Relaxed structures: TiAl

In TiAl, every Al atom was replaced by Ni or In. Each began in the structure of TiAl, and the atoms and the lattice relaxed within its symmetry.

TiAl (Pmma), relaxed in r2SCAN (VASP):
{"group": "Pmma", "cell": {"a": 4.61, "b": 2.854, "c": 4.868}, "sites": [["Al", "2f", 0.25, 0.5, 0.3383], ["Ti", "2e", 0.25, 0, 0.8362]]}

TiAl (Pmma), relaxed in PBEsol (VASP):
{"group": "Pmma", "cell": {"a": 4.581, "b": 2.835, "c": 4.853}, "sites": [["Al", "2f", 0.25, 0.5, 0.3391], ["Ti", "2e", 0.25, 0, 0.8405]]}

TiNi (Pmma), relaxed in r2SCAN (VASP):
{"group": "Pmma", "cell": {"a": 4.086, "b": 2.858, "c": 4.587}, "sites": [["Ni", "2f", 0.25, 0.5, 0.32], ["Ti", "2e", 0.25, 0, 0.7744]]}

TiIn (Pmma), held on the lattice of TiAl, relaxed in r2SCAN (VASP):
{"group": "Pmma", "cell": {"a": 4.61, "b": 2.854, "c": 4.868}, "sites": [["In", "2f", 0.25, 0.5, 0.3311], ["Ti", "2e", 0.25, 0, 0.845]]}

TiIn (Pmma), held on the lattice of TiAl, relaxed in PBEsol (VASP):
{"group": "Pmma", "cell": {"a": 4.581, "b": 2.835, "c": 4.853}, "sites": [["In", "2f", 0.25, 0.5, 0.3324], ["Ti", "2e", 0.25, 0, 0.8475]]}
